Relaxed structures: MgZn7S6Se2

In MgZn7S6Se2, every Zn atom was replaced by Cu, Cd or Hg. Each began in the structure of MgZn7S6Se2, and the atoms and the lattice relaxed within its symmetry.

MgCu7S6Se2 (P3m1), relaxed in PBEsol (VASP):
{"group": "P3m1", "cell": {"a": 3.706, "c": 24.472}, "sites": [["Cu", "1a", 0, 0, 0.2473], ["Cu", "1a", 0, 0, 0.6156], ["Cu", "1b", "1/3", "2/3", 0.009], ["Cu", "1b", "1/3", "2/3", 0.5002], ["Cu", "1c", "2/3", "1/3", 0.1284], ["Cu", "1c", "2/3", "1/3", 0.3649], ["Cu", "1c", "2/3", "1/3", 0.752], ["Mg", "1a", 0, 0, 0.8841], ["S", "1a", 0, 0, 0.3391], ["S", "1a", 0, 0, 0.9839], ["S", "1b", "1/3", "2/3", 0.1013], ["S", "1b", "1/3", "2/3", 0.59], ["S", "1c", "2/3", "1/3", 0.2189], ["S", "1c", "2/3", "1/3", 0.8422], ["Se", "1a", 0, 0, 0.7118], ["Se", "1c", "2/3", "1/3", 0.4618]]}

MgCd7S6Se2 (P3m1), relaxed in PBEsol (VASP):
{"group": "P3m1", "cell": {"a": 4.159, "c": 27.105}, "sites": [["Cd", "1a", 0, 0, 0.2451], ["Cd", "1a", 0, 0, 0.6257], ["Cd", "1b", "1/3", "2/3", 0.5026], ["Cd", "1b", "1/3", "2/3", 0.9982], ["Cd", "1c", "2/3", "1/3", 0.1215], ["Cd", "1c", "2/3", "1/3", 0.3684], ["Cd", "1c", "2/3", "1/3", 0.7603], ["Mg", "1a", 0, 0, 0.8778], ["S", "1a", 0, 0, 0.3385], ["S", "1a", 0, 0, 0.968], ["S", "1b", "1/3", "2/3", 0.0915], ["S", "1b", "1/3", "2/3", 0.5957], ["S", "1c", "2/3", "1/3", 0.215], ["S", "1c", "2/3", "1/3", 0.8533], ["Se", "1a", 0, 0, 0.723], ["Se", "1c", "2/3", "1/3", 0.4657]]}

MgHg7S6Se2 (P3m1), relaxed in PBEsol (VASP):
{"group": "P3m1", "cell": {"a": 4.192, "c": 27.284}, "sites": [["Hg", "1a", 0, 0, 0.2441], ["Hg", "1a", 0, 0, 0.6265], ["Hg", "1b", "1/3", "2/3", 0.5032], ["Hg", "1b", "1/3", "2/3", 0.997], ["Hg", "1c", "2/3", "1/3", 0.1204], ["Hg", "1c", "2/3", "1/3", 0.368], ["Hg", "1c", "2/3", "1/3", 0.762], ["Mg", "1a", 0, 0, 0.8778], ["S", "1a", 0, 0, 0.3382], ["S", "1a", 0, 0, 0.9675], ["S", "1b", "1/3", "2/3", 0.0906], ["S", "1b", "1/3", "2/3", 0.5962], ["S", "1c", "2/3", "1/3", 0.2143], ["S", "1c", "2/3", "1/3", 0.8551], ["Se", "1a", 0, 0, 0.7238], ["Se", "1c", "2/3", "1/3", 0.4657]]}
